Relaxed structures: Li2O

In Li2O, a fraction x of the Li atoms was replaced by K. Every composition used one cell of 12 atoms with 8 of these sites, and the atoms and the lattice relaxed.

Li2O (Fm-3m), relaxed in HSE06:
{"group": "Fm-3m", "cell": {"a": 4.567}, "sites": [["Li", "8c", 0.25, 0.25, 0.25], ["O", "4a", 0, 0, 0]]}

KLi7O4 (P-43m), unstable to distortion according to a learned potential, relaxed in HSE06:
{"group": "P-43m", "cell": {"a": 4.912}, "sites": [["K", "1a", 0, 0, 0], ["Li", "1b", 0.5, 0.5, 0.5], ["Li", "3c", 0, 0.5, 0.5], ["Li", "3d", 0, 0, 0.5], ["O", "4e", 0.2736, 0.2736, 0.2736]]}

KLi7O4 (P-43m), unstable to distortion according to a learned potential, relaxed in PBEsol:
{"group": "P-43m", "cell": {"a": 4.915}, "sites": [["K", "1a", 0, 0, 0], ["Li", "1b", 0.5, 0.5, 0.5], ["Li", "3c", 0, 0.5, 0.5], ["Li", "3d", 0, 0, 0.5], ["O", "4e", 0.2732, 0.2732, 0.2732]]}

KLi7O4 (P-43m), unstable to distortion according to a learned potential, relaxed in r2SCAN:
{"group": "P-43m", "cell": {"a": 4.918}, "sites": [["K", "1a", 0, 0, 0], ["Li", "1b", 0.5, 0.5, 0.5], ["Li", "3c", 0, 0.5, 0.5], ["Li", "3d", 0, 0, 0.5], ["O", "4e", 0.2739, 0.2739, 0.2739]]}

K5Li3O4 (P-43m), unstable to distortion according to a learned potential, relaxed in PBEsol:
{"group": "P-43m", "cell": {"a": 5.916}, "sites": [["K", "1a", 0, 0, 0], ["K", "1b", 0.5, 0.5, 0.5], ["K", "3c", 0, 0.5, 0.5], ["Li", "3d", 0, 0, 0.5], ["O", "4e", 0.2417, 0.2417, 0.2417]]}

K5Li3O4 (P-43m), unstable to distortion according to a learned potential, relaxed in r2SCAN:
{"group": "P-43m", "cell": {"a": 5.951}, "sites": [["K", "1a", 0, 0, 0], ["K", "1b", 0.5, 0.5, 0.5], ["K", "3c", 0, 0.5, 0.5], ["Li", "3d", 0, 0, 0.5], ["O", "4e", 0.2416, 0.2416, 0.2416]]}

K7LiO4 (P-43m), unstable to distortion according to a learned potential, relaxed in PBEsol:
{"group": "P-43m", "cell": {"a": 6.193}, "sites": [["K", "1b", 0.5, 0.5, 0.5], ["K", "3c", 0, 0.5, 0.5], ["K", "3d", 0, 0, 0.5], ["Li", "1a", 0, 0, 0], ["O", "4e", 0.2394, 0.2394, 0.7606]]}

K7LiO4 (P-43m), unstable to distortion according to a learned potential, relaxed in r2SCAN:
{"group": "P-43m", "cell": {"a": 6.223}, "sites": [["K", "1b", 0.5, 0.5, 0.5], ["K", "3c", 0, 0.5, 0.5], ["K", "3d", 0, 0, 0.5], ["Li", "1a", 0, 0, 0], ["O", "4e", 0.239, 0.239, 0.761]]}

K2O (Fm-3m), relaxed in HSE06:
{"group": "Fm-3m", "cell": {"a": 6.396}, "sites": [["K", "8c", 0.25, 0.25, 0.25], ["O", "4a", 0, 0, 0]]}
